Relaxed structures: SnSiGe2

Films of SnSiGe2 with (11-20) faces were cut to different thicknesses. Hydrogen caps every broken bond. The in-plane lattice was held at the bulk's, and all atoms relaxed.

SnSiGe2 (P3m1), relaxed in PBE (GPAW):
{"group": "P3m1", "cell": {"a": 4.158, "c": 6.896}, "sites": [["Ge", "1c", "2/3", "1/3", 0.0781], ["Ge", "1c", "2/3", "1/3", 0.4413], ["Si", "1a", 0, 0, 0.5494], ["Sn", "1a", 0, 0, 0.9312]]}

The (11-20) surface of SnSiGe2 (P3m1), 4.2 Å film, hydrogen-capped, relaxed in PBE (GPAW):
16
Lattice="6.8957 0 0 0 7.2027 0 0 0 17.8717" pbc="T T F"
H 6.891 2.702 6.415
H 3.637 3.044 6.747
H 3.328 6.596 6.71
H 6.763 6.848 6.664
Sn 0.469 3.579 7.83
Ge 6.346 6.001 7.913
Si 3.071 3.659 8
Ge 3.874 5.941 8.025
Ge 3.874 2.34 9.847
Si 3.071 0.057 9.872
Ge 6.346 2.4 9.959
Sn 0.469 7.181 10.041
H 3.637 6.645 11.125
H 3.328 2.994 11.162
H 6.763 3.247 11.208
H 6.891 6.303 11.457

The (11-20) surface of SnSiGe2 (P3m1), 6.2 Å film, hydrogen-capped, relaxed in PBE (GPAW):
20
Lattice="6.8957 0 0 0 7.2027 0 0 0 19.9509" pbc="T T F"
H 0.043 2.664 6.409
H 6.712 6.847 6.567
H 3.675 3.044 6.816
H 3.274 6.59 6.762
Sn 0.479 3.588 7.811
Ge 6.345 6.009 7.84
Si 3.084 3.651 8.063
Ge 3.872 5.956 8.067
Si 3.089 0.033 9.975
Ge 3.869 2.375 9.975
Ge 6.372 2.441 9.975
Sn 0.457 7.198 9.975
Si 3.084 3.651 11.888
Ge 3.872 5.956 11.884
Sn 0.479 3.588 12.14
Ge 6.345 6.009 12.111
H 3.675 3.044 13.135
H 3.274 6.59 13.189
H 6.712 6.847 13.384
H 0.043 2.664 13.542

The (11-20) surface of SnSiGe2 (P3m1), 8.3 Å film, hydrogen-capped, relaxed in PBE (GPAW):
24
Lattice="6.8957 0 0 0 7.2027 0 0 0 22.0302" pbc="T T F"
H 0.089 2.675 6.34
H 6.672 6.854 6.54
H 3.245 6.595 6.823
H 3.704 3.039 6.868
Sn 0.48 3.587 7.764
Ge 6.342 6.004 7.815
Si 3.077 3.648 8.098
Ge 3.875 5.951 8.109
Ge 6.368 2.43 9.921
Sn 0.462 7.193 9.949
Si 3.099 0.016 10.033
Ge 3.861 2.382 10.023
Si 3.099 3.617 11.997
Ge 3.861 5.983 12.007
Sn 0.462 3.592 12.081
Ge 6.368 6.032 12.11
Si 3.077 0.046 13.932
Ge 3.875 2.349 13.921
Ge 6.342 2.403 14.215
Sn 0.48 7.188 14.266
H 3.245 2.993 15.207
H 3.704 6.64 15.162
H 6.672 3.253 15.491
H 0.089 6.277 15.69
